Li2GeSe2Te (Imm2)

Li2GeSe2Te was derived from Cu2GeSe2Te (Imm2) by replacing Cu by Li.

Structure relaxed by r2SCAN in our DFT code. Relaxed separately: the hybrid HSE06 (our DFT code), PBEsol (our DFT code) and the machine-learned potential PET-OMAD-S.

Computing times, on virtual CPUs of a shared AMD EPYC server
Method | k-points | One run
r2SCAN (our DFT code) | 10×10×10 | 3.7 min on 2 CPUs
PBEsol (our DFT code) | 10×10×10 | 2.9 min on 1 CPU
HSE06 (our DFT code) | 10×10×10 | 4.3 min on 16 CPUs
PET-OMAD-S | n/a | under 1 s on 1 CPU
One run is the wall time to compute the 6-atom cell from scratch, at fixed geometry with those k-points, plus any analysis of its bands, orbitals and charges, which differs between methods.

Spin-orbit coupling is left out of the properties listed below, though the crystal holds Te.

Orthorhombic, Imm2 (No. 44), with a = 4.124 Å, b = 12.286 Å, c = 6.118 Å
Li 4d (0, 0.3190, 0.994)
Ge 2a (0, 0, 0.065)
Se 4d (0, 0.1613, 0.263)
Te 2b (0, 1/2, 0.289)

Li has 3 Se at 2.51 to 2.54 and 1 Te at 2.87 Å; Ge has 2 Se at 2.32 and 2 Te at 2.67 Å.

Property | Method and value
Band gap (eV) | r2SCAN gives 1.33, HSE06 gives 1.82, PBEsol gives 0.97
Formation energy (eV/atom) | r2SCAN gives −0.824, HSE06 gives −0.811, PBEsol gives −0.678, PET-OMAD-S gives −0.680
Volume per atom (Å³) | r2SCAN gives 25.83, HSE06 gives 25.79, PBEsol gives 25.19, PET-OMAD-S gives 25.13
Bulk modulus (GPa) | PBEsol gives 28, PET-OMAD-S gives 27
Harmonic-mean electron mass (m_e) | r2SCAN gives 0.320, HSE06 gives 0.307, PBEsol gives 0.297
Harmonic-mean hole mass (m_e) | r2SCAN gives 0.50, HSE06 gives 0.49, PBEsol gives 0.44
Shear modulus (GPa) | PBEsol gives 8, PET-OMAD-S gives 10
Debye temperature from elasticity (K) | PBEsol gives 159, PET-OMAD-S gives 174

In r2SCAN the gap is indirect; the valence edge is mainly Se p and Te p. GAM in the program VASP disagrees on the volume per atom, giving 27.82 Å³.

At 0 K, r2SCAN finds no imaginary vibration at the zone centre.